Relaxed structures: CaMoO4

Biaxial strain was applied to CaMoO4 in the (100) plane. Positive strain is tensile. The atoms and the rest of the lattice relaxed, so that the only stress is the imposed one.

CaMoO4 (I41/a), relaxed in BEEF-vdW (VASP):
{"group": "I4_1/a", "origin": 2, "cell": {"a": 5.316, "c": 11.673}, "sites": [["Ca", "4a", 0, 0.25, 0.125], ["Mo", "4b", 0, 0.25, 0.625], ["O", "16f", 0.1445, 0.493, 0.7081]]}

CaMoO4 (I41/a), relaxed in LAK (VASP):
{"group": "I4_1/a", "origin": 2, "cell": {"a": 5.242, "c": 11.433}, "sites": [["Ca", "4b", 0, 0.25, 0.625], ["Mo", "4a", 0, 0.25, 0.125], ["O", "16f", 0.1506, 0.4933, 0.2096]]}

CaMoO4 (I41/a), -0.8% biaxial strain in the (100) plane, relaxed in HSE06 (VASP):
{"group": "C2/c", "cell": {"a": 7.398, "b": 11.372, "c": 5.205, "beta": 134.46}, "sites": [["Ca", "4e", 0, 0.3749, 0.75], ["Mo", "4e", 0, 0.124, 0.25], ["O", "8f", 0.1462, 0.2091, 0.1543], ["O", "8f", 0.2404, 0.0405, 0.6389]]}

CaMoO4 (I41/a), -0.8% biaxial strain in the (100) plane, relaxed in PBEsol (VASP):
{"group": "C2/c", "cell": {"a": 7.341, "b": 11.216, "c": 5.168, "beta": 134.37}, "sites": [["Ca", "4e", 0, 0.3748, 0.75], ["Mo", "4e", 0, 0.1234, 0.25], ["O", "8f", 0.1517, 0.2109, 0.1589], ["O", "8f", 0.2416, 0.0382, 0.6469]]}

CaMoO4 (I41/a), -0.8% biaxial strain in the (100) plane, relaxed in r2SCAN (VASP):
{"group": "C2/c", "cell": {"a": 7.38, "b": 11.303, "c": 5.194, "beta": 134.42}, "sites": [["Ca", "4e", 0, 0.3749, 0.75], ["Mo", "4e", 0, 0.1238, 0.25], ["O", "8f", 0.1507, 0.2102, 0.1583], ["O", "8f", 0.2411, 0.0393, 0.6446]]}

CaMoO4 (I41/a), -0.8% biaxial strain in the (100) plane, relaxed in BEEF-vdW (VASP):
{"group": "C2/c", "cell": {"a": 7.498, "b": 11.578, "c": 5.273, "beta": 134.5}, "sites": [["Ca", "4e", 0, 0.3749, 0.75], ["Mo", "4e", 0, 0.1243, 0.25], ["O", "8f", 0.1444, 0.2087, 0.1509], ["O", "8f", 0.2421, 0.0412, 0.6383]]}

CaMoO4 (I41/a), +0.8% biaxial strain in the (100) plane, relaxed in HSE06 (VASP):
{"group": "C2/c", "cell": {"a": 7.417, "b": 11.556, "c": 5.215, "beta": 134.52}, "sites": [["Ca", "4e", 0, 0.1251, 0.75], ["Mo", "4e", 0, 0.3756, 0.25], ["O", "8f", 0.1447, 0.292, 0.1522], ["O", "8f", 0.2409, 0.4582, 0.6372]]}

CaMoO4 (I41/a), +0.8% biaxial strain in the (100) plane, relaxed in PBEsol (VASP):
{"group": "C2/c", "cell": {"a": 7.352, "b": 11.397, "c": 5.174, "beta": 134.41}, "sites": [["Ca", "4e", 0, 0.1252, 0.75], ["Mo", "4e", 0, 0.3763, 0.25], ["O", "8f", 0.1499, 0.2902, 0.1561], ["O", "8f", 0.2425, 0.4605, 0.6453]]}

CaMoO4 (I41/a), +0.8% biaxial strain in the (100) plane, relaxed in r2SCAN (VASP):
{"group": "C2/c", "cell": {"a": 7.392, "b": 11.485, "c": 5.201, "beta": 134.44}, "sites": [["Ca", "4e", 0, 0.1251, 0.75], ["Mo", "4e", 0, 0.3761, 0.25], ["O", "8f", 0.1487, 0.2909, 0.1555], ["O", "8f", 0.2419, 0.4596, 0.6432]]}

CaMoO4 (I41/a), +0.8% biaxial strain in the (100) plane, relaxed in BEEF-vdW (VASP):
{"group": "C2/c", "cell": {"a": 7.516, "b": 11.764, "c": 5.285, "beta": 134.52}, "sites": [["Ca", "4e", 0, 0.1251, 0.75], ["Mo", "4e", 0, 0.3755, 0.25], ["O", "8f", 0.1431, 0.2925, 0.1492], ["O", "8f", 0.2423, 0.4575, 0.637]]}

CaMoO4 (I41/a), +1.6% biaxial strain in the (100) plane, relaxed in HSE06 (VASP):
{"group": "C2/c", "cell": {"a": 7.41, "b": 11.648, "c": 5.182, "beta": 134.0}, "sites": [["Ca", "4e", 0, 0.1253, 0.75], ["Mo", "4e", 0, 0.3765, 0.25], ["O", "8f", 0.143, 0.2928, 0.1496], ["O", "8f", 0.2403, 0.4577, 0.6372]]}

CaMoO4 (I41/a), +1.6% biaxial strain in the (100) plane, relaxed in PBEsol (VASP):
{"group": "C2/c", "cell": {"a": 7.34, "b": 11.487, "c": 5.139, "beta": 133.85}, "sites": [["Ca", "4e", 0, 0.1253, 0.75], ["Mo", "4e", 0, 0.3775, 0.25], ["O", "8f", 0.1479, 0.2912, 0.1531], ["O", "8f", 0.2421, 0.4601, 0.6454]]}

CaMoO4 (I41/a), +1.6% biaxial strain in the (100) plane, relaxed in r2SCAN (VASP):
{"group": "C2/c", "cell": {"a": 7.386, "b": 11.577, "c": 5.168, "beta": 133.92}, "sites": [["Ca", "4e", 0, 0.1252, 0.75], ["Mo", "4e", 0, 0.3768, 0.25], ["O", "8f", 0.1471, 0.2917, 0.1528], ["O", "8f", 0.2413, 0.4591, 0.6429]]}

CaMoO4 (I41/a), +1.6% biaxial strain in the (100) plane, relaxed in BEEF-vdW (VASP):
{"group": "C2/c", "cell": {"a": 7.515, "b": 11.858, "c": 5.254, "beta": 134.05}, "sites": [["Ca", "4e", 0, 0.1254, 0.75], ["Mo", "4e", 0, 0.3761, 0.25], ["O", "8f", 0.1418, 0.2931, 0.1471], ["O", "8f", 0.2416, 0.4569, 0.6367]]}

CaMoO4 (I41/a), +1.6% biaxial strain in the (100) plane, relaxed in LAK (VASP):
{"group": "C2/c", "cell": {"a": 7.405, "b": 11.615, "c": 5.177, "beta": 134.02}, "sites": [["Ca", "4e", 0, 0.1254, 0.75], ["Mo", "4e", 0, 0.3762, 0.25], ["O", "8f", 0.1473, 0.2917, 0.1519], ["O", "8f", 0.2421, 0.4585, 0.6429]]}

CaMoO4 (I41/a), +1.6% biaxial strain in the (100) plane, other dimensions held, relaxed in HSE06 (VASP):
{"group": "C2/c", "cell": {"a": 7.48, "b": 11.648, "c": 5.247, "beta": 134.55}, "sites": [["Ca", "4e", 0, 0.3749, 0.75], ["Mo", "4e", 0, 0.1244, 0.25], ["O", "8f", 0.1417, 0.2075, 0.6337], ["O", "8f", 0.2404, 0.0425, 0.3462]]}

CaMoO4 (I41/a), +1.6% biaxial strain in the (100) plane, other dimensions held, relaxed in PBEsol (VASP):
{"group": "C2/c", "cell": {"a": 7.428, "b": 11.487, "c": 5.21, "beta": 134.55}, "sites": [["Ca", "4e", 0, 0.3749, 0.75], ["Mo", "4e", 0, 0.1242, 0.25], ["O", "8f", 0.1468, 0.2093, 0.6404], ["O", "8f", 0.2421, 0.0403, 0.3422]]}

CaMoO4 (I41/a), +1.6% biaxial strain in the (100) plane, other dimensions held, relaxed in r2SCAN (VASP):
{"group": "C2/c", "cell": {"a": 7.464, "b": 11.577, "c": 5.236, "beta": 134.55}, "sites": [["Ca", "4e", 0, 0.3749, 0.75], ["Mo", "4e", 0, 0.1243, 0.25], ["O", "8f", 0.1461, 0.2085, 0.639], ["O", "8f", 0.2414, 0.0412, 0.3425]]}

CaMoO4 (I41/a), +1.6% biaxial strain in the (100) plane, other dimensions held, relaxed in BEEF-vdW (VASP):
{"group": "C2/c", "cell": {"a": 7.579, "b": 11.858, "c": 5.316, "beta": 134.55}, "sites": [["Ca", "4e", 0, 0.3748, 0.75], ["Mo", "4e", 0, 0.1246, 0.25], ["O", "8f", 0.1404, 0.207, 0.6338], ["O", "8f", 0.2417, 0.0432, 0.3491]]}
